Relaxed structures: ZrOS

The amount of N in ZrOS was varied, by putting it in place of one O atom in cells of 24 and 12 atoms. In each cell the atoms and the lattice relaxed.

N substituting for O in ZrOS (P213), 12.5% N, spin-polarized, relaxed in PBEsol (Quantum ESPRESSO):
{"group": "R3", "cell": {"a": 8.035, "c": 19.668}, "sites": [["N", "3a", 0, 0, 0.3319], ["O", "3a", 0, 0, 0.8267], ["O", "9b", 0.1044, 0.3962, 0.2231], ["O", "9b", 0.1048, 0.3991, 0.7247], ["S", "3a", 0, 0, 0.1688], ["S", "3a", 0, 0, 0.667], ["S", "9b", 0.0533, 0.7779, 0.9433], ["S", "9b", 0.0544, 0.7779, 0.4442], ["Zr", "3a", 0, 0, 0.0355], ["Zr", "3a", 0, 0, 0.5356], ["Zr", "9b", 0.0475, 0.452, 0.4881], ["Zr", "9b", 0.0478, 0.4522, 0.9881]]}
